Relaxed structures: Pt4Au3Ag2Sn3

Hydrostatic pressure was applied to Pt4Au3Ag2Sn3. The atoms and the lattice relaxed at each pressure.

Pt4Au3Ag2Sn3 (P-3m1), at 3 GPa, relaxed in PBEsol (VASP):
{"group": "P-3m1", "cell": {"a": 4.564, "c": 11.345}, "sites": [["Ag", "2d", "1/3", "2/3", 0.0728], ["Au", "1a", 0, 0, 0], ["Au", "2d", "1/3", "2/3", 0.3275], ["Pt", "2c", 0, 0, 0.2413], ["Pt", "2d", "1/3", "2/3", 0.5732], ["Sn", "1b", 0, 0, 0.5], ["Sn", "2d", "1/3", "2/3", 0.8149]]}

Pt4Au3Ag2Sn3 (P-3m1), at 6 GPa, relaxed in PBEsol (VASP):
{"group": "P-3m1", "cell": {"a": 4.543, "c": 11.257}, "sites": [["Ag", "2d", "1/3", "2/3", 0.0733], ["Au", "1a", 0, 0, 0], ["Au", "2d", "1/3", "2/3", 0.3276], ["Pt", "2c", 0, 0, 0.2425], ["Pt", "2d", "1/3", "2/3", 0.5741], ["Sn", "1b", 0, 0, 0.5], ["Sn", "2d", "1/3", "2/3", 0.8165]]}

Pt4Au3Ag2Sn3 (P-3m1), at 9 GPa, relaxed in PBEsol (VASP):
{"group": "P-3m1", "cell": {"a": 4.522, "c": 11.183}, "sites": [["Ag", "2d", "1/3", "2/3", 0.0738], ["Au", "1a", 0, 0, 0], ["Au", "2d", "1/3", "2/3", 0.3278], ["Pt", "2c", 0, 0, 0.2434], ["Pt", "2d", "1/3", "2/3", 0.5749], ["Sn", "1b", 0, 0, 0.5], ["Sn", "2d", "1/3", "2/3", 0.8178]]}

Pt4Au3Ag2Sn3 (P-3m1), at 9 GPa, relaxed in r2SCAN (VASP):
{"group": "P-3m1", "cell": {"a": 4.538, "c": 11.351}, "sites": [["Ag", "2d", "1/3", "2/3", 0.0719], ["Au", "1a", 0, 0, 0], ["Au", "2d", "1/3", "2/3", 0.3267], ["Pt", "2c", 0, 0, 0.2391], ["Pt", "2d", "1/3", "2/3", 0.5727], ["Sn", "1b", 0, 0, 0.5], ["Sn", "2d", "1/3", "2/3", 0.813]]}
